Relaxed structures: HfSi2N4

The amount of O in HfSi2N4 was varied, by putting it in place of one N atom (site 1 of 4) in cells of 42 and 14 atoms. In each cell the atoms and the lattice relaxed.

O substituting for N (site 1 of 4) in HfSi2N4 (Cc), 4.17% O, relaxed in PBE:
42
Lattice="-0.2063 -4.8681 -5.0498 -0.2171 4.8449 -5.0273 9.1989 -0.0213 -4.5954" pbc="T T T"
N 7.764 0.095 -12.877
N 3.952 0.074 -11.909
Si 5.109 1.004 -11.12
Hf 8.503 -0.833 -11.005
Si 5.805 -1.864 -10.677
N 6.281 -0.172 -10.472
N 4.219 2.182 -10.012
N 7.435 -2.681 -9.873
N 4.405 -2.204 -9.751
N 2.479 -0.127 -9.454
N 7.576 2.642 -9.525
N 8.739 -0.103 -9.135
Hf 0.781 0.788 -8.894
Si 3.651 -1.048 -8.68
Hf 6.986 0.774 -8.654
Si 6.793 3.809 -8.494
Si 4.323 1.815 -8.2
Si 7.521 -3.047 -8.028
N 4.809 0.117 -8.013
N 2.756 -2.223 -7.563
N 5.89 2.624 -7.419
N 2.905 2.155 -7.3
N 6.094 -2.687 -7.153
N 9.066 -2.221 -7.239
N 1.018 0.07 -6.984
N 7.3 0.119 -6.734
Hf 2.458 4.036 -6.317
Hf 5.588 -0.815 -6.196
Si 2.19 0.995 -6.212
Si 8.448 0.952 -5.867
Si -0.231 2.995 -5.86
Si 2.877 -1.853 -5.742
N 3.37 -0.163 -5.563
N 1.315 2.182 -5.077
N 1.431 -2.171 -4.876
N 5.865 -0.114 -4.284
Si 0.714 -1.024 -3.769
Hf 4.159 0.78 -3.755
Si 1.497 1.818 -3.297
N 1.89 0.132 -3.108
O 0.101 2.115 -2.349
N 0.447 -0.143 -0.665

O substituting for N (site 1 of 4) in HfSi2N4 (Cc), 12.5% O, relaxed in PBE:
14
Lattice="2.8776 -0.0427 -4.8737 -3.1173 -4.8721 -0.2075 -3.1581 4.8978 -0.1494" pbc="T T T"
N -1.694 2.688 -4.978
N -0.483 -0.112 -4.581
Hf -2.227 0.795 -4.086
Si 0.681 -1.051 -3.777
Si -1.647 -3.081 -3.516
N -1.281 -4.778 -3.288
N -0.218 -2.232 -2.702
O -3.045 -2.749 -2.561
N -1.928 0.149 -2.153
Hf -3.647 -0.791 -1.577
Si -0.78 0.985 -1.277
Si -3.178 3.058 -1.057
N -2.74 4.764 -0.825
N -1.595 2.235 -0.237
